Relaxed structures: InGa3Se2S2

Sheets with different numbers of layers were taken from layered InGa3Se2S2, stacked as in the bulk. Each sheet stands free in vacuum, and its atoms and in-plane lattice relaxed.

A sheet of InGa3Se2S2 (Pm), 1 layer, relaxed in PBE+D3(BJ) (GPAW):
16
Lattice="3.7527 0 0 0 13.0036 0 0 0 18.2428" pbc="T T F"
Se 0 2.317 6.53
S 1.876 11.761 6.521
Se 0 8.644 6.615
S 1.876 5.443 6.726
In 0 12.951 7.701
Ga 1.876 3.336 7.799
Ga 0 6.463 7.779
Ga 1.876 9.765 7.791
Ga 0 6.489 10.222
Ga 1.876 3.365 10.276
Ga 1.876 9.707 10.274
In 0 12.967 10.451
S 1.876 5.499 11.301
S 0 8.601 11.255
Se 0 2.368 11.563
Se 1.876 11.691 11.769

A sheet of InGa3Se2S2 (Pm), 2 layers, relaxed in PBE+D3(BJ) (GPAW):
32
Lattice="3.7539 0 0 0 13.0088 0 0 0 26.2241" pbc="T T F"
Se 0 2.329 6.515
S 1.877 11.754 6.504
Se 0 8.638 6.622
S 1.877 5.459 6.744
In 0 12.959 7.667
Ga 1.877 3.341 7.791
Ga 0 6.469 7.806
Ga 1.877 9.764 7.79
Ga 1.877 3.365 10.266
Ga 0 6.495 10.254
Ga 1.877 9.705 10.272
In 0 12.98 10.412
S 1.877 5.491 11.321
S 0 8.614 11.273
Se 0 2.364 11.536
Se 1.877 11.709 11.725
S 1.877 3.087 14.536
Se 0 6.631 14.497
Se 0 12.986 14.625
S 1.877 9.753 14.698
In 0 4.284 15.697
Ga 0 10.779 15.745
Ga 1.877 1.094 15.804
Ga 1.877 7.643 15.768
Ga 1.877 7.678 18.246
Ga 0 10.808 18.189
Ga 1.877 1.024 18.28
In 0 4.285 18.446
S 0 12.913 19.242
S 1.877 9.818 19.263
Se 0 6.695 19.545
Se 1.877 3.011 19.769
